Relaxed structures: Ta4IrC2

One point defect at a time was put into Ta4IrC2: Ta vacancy (15-fold site); Ta vacancy (3-fold site). The perfect cell has 28 atoms. Its lattice was held, and the atoms relaxed.

Ta4IrC2 (P21/m), relaxed in r2SCAN:
{"group": "P2_1/m", "cell": {"a": 3.153, "b": 11.359, "c": 5.653, "beta": 106.19}, "sites": [["C", "4f", 0.3658, 0.0608, 0.7318], ["Ir", "2e", 0.1052, 0.25, 0.2108], ["Ta", "2a", 0, 0, 0], ["Ta", "2e", 0.414, 0.25, 0.8285], ["Ta", "4f", 0.2657, 0.6062, 0.5312]]}

Ta4IrC2 (P21/m), relaxed in PBEsol:
{"group": "P2_1/m", "cell": {"a": 3.137, "b": 11.316, "c": 5.623, "beta": 106.2}, "sites": [["C", "4f", 0.3659, 0.061, 0.7317], ["Ir", "2e", 0.1051, 0.25, 0.2103], ["Ta", "2a", 0, 0, 0], ["Ta", "2e", 0.4136, 0.25, 0.8277], ["Ta", "4f", 0.2658, 0.606, 0.5316]]}

A neutral Ta vacancy (15-fold site) in Ta4IrC2 (P21/m), 28-atom cell, relaxed in r2SCAN:
27
Lattice="1.5763 5.429 0 -6.3053 0 0 3.1526 0 11.3594" pbc="T T T"
Ta -6.291 0 0.031
Ta -1.596 5.407 0.023
C -3.153 3.966 0.619
C 0 3.977 0.714
Ta -4.686 2.571 1.217
Ta -1.629 2.591 1.249
Ir -3.173 1.115 2.84
Ir 0.027 1.119 2.84
Ta 0.015 4.547 2.84
Ta -1.629 2.591 4.431
Ta 1.619 2.571 4.463
C 0 3.977 4.966
C -3.153 3.966 5.06
Ta 0.014 0 5.649
Ta -1.596 5.407 5.657
C -1.57 1.467 6.327
C 1.571 1.451 6.351
Ta -3.153 2.839 6.941
Ta 0.001 2.888 6.859
Ta -1.574 0.924 8.516
Ta 1.579 0.924 8.523
Ir -1.574 4.288 8.52
Ir 1.579 4.288 8.519
Ta -0.001 2.839 10.098
Ta 3.154 2.888 10.18
C -1.582 1.451 10.688
C 1.582 1.467 10.712

A neutral Ta vacancy (15-fold site) in Ta4IrC2 (P21/m), 28-atom cell, relaxed in PBEsol:
27
Lattice="1.5683 5.3996 0 -6.2734 0 0 3.1367 0 11.3158" pbc="T T T"
Ta -4.693 5.398 0.02
Ta -1.586 5.377 0.012
C -3.137 3.951 0.641
C -0.001 3.952 0.715
Ta -4.664 2.553 1.205
Ta -1.618 2.567 1.245
Ir -3.182 1.083 2.829
Ir 0.052 1.101 2.829
Ta 0.018 4.526 2.829
Ta -1.618 2.567 4.413
Ta 1.609 2.553 4.453
C -0.001 3.952 4.943
C -3.137 3.951 5.017
Ta -1.586 5.377 5.646
Ta 1.58 5.398 5.638
C 1.563 1.445 6.332
C -1.563 1.458 6.303
Ta 0 2.876 6.831
Ta -3.136 2.832 6.904
Ta -1.566 0.93 8.481
Ta 1.571 0.93 8.493
Ir -1.567 4.271 8.488
Ir 1.569 4.271 8.486
Ta 0 2.832 10.07
Ta 3.137 2.876 10.143
C -1.574 1.445 10.641
C 1.573 1.458 10.67

A neutral Ta vacancy (3-fold site) in Ta4IrC2 (P21/m), 28-atom cell, relaxed in r2SCAN:
27
Lattice="1.5763 5.429 0 -6.3053 0 0 3.1526 0 11.3594" pbc="T T T"
Ta 1.566 5.425 0.011
C -3.156 3.971 0.657
C 0.001 3.955 0.671
Ta -4.724 2.542 1.226
Ta -1.583 2.557 1.208
Ta -3.158 4.572 2.772
Ir -3.105 1.137 2.868
Ir -0.047 1.179 2.895
Ta -0.005 4.47 2.862
Ta 1.621 2.558 4.547
Ta -1.635 2.595 4.597
C -3.16 4.039 4.945
C -0.005 3.98 5.029
Ta -3.162 0.063 5.725
Ta 1.588 5.348 5.681
C -1.552 1.438 6.391
C 1.553 1.453 6.356
Ta -0.005 2.862 6.925
Ta 1.611 0.944 8.408
Ta -1.587 0.861 8.472
Ir -1.639 4.274 8.477
Ir 1.658 4.316 8.496
Ta -0.008 2.851 10.119
Ta 3.161 2.852 10.127
C -1.567 1.435 10.673
C 1.569 1.453 10.663
Ta 1.583 5.421 11.347

A neutral Ta vacancy (3-fold site) in Ta4IrC2 (P21/m), 28-atom cell, relaxed in PBEsol:
27
Lattice="1.5683 5.3996 0 -6.2734 0 0 3.1367 0 11.3158" pbc="T T T"
Ta 1.56 5.384 0.006
C -3.139 3.939 0.658
C 0.001 3.924 0.673
Ta -4.698 2.51 1.214
Ta -1.577 2.523 1.195
Ta -0.006 4.441 2.842
Ta -3.141 4.538 2.757
Ir -3.094 1.133 2.869
Ir -0.046 1.169 2.888
Ta 1.611 2.562 4.533
Ta -1.628 2.585 4.585
C -3.143 4.028 4.939
C -0.007 3.97 5.01
Ta -3.149 0.066 5.699
Ta 1.581 5.345 5.655
C 1.552 1.471 6.339
C -1.552 1.449 6.385
Ta -0.007 2.866 6.902
Ta -1.57 0.829 8.445
Ta 1.605 0.956 8.379
Ir -1.667 4.241 8.433
Ir 1.685 4.278 8.453
Ta -0.01 2.849 10.074
Ta 3.146 2.826 10.101
C -1.556 1.419 10.62
C 1.559 1.44 10.611
Ta 1.575 5.386 11.3
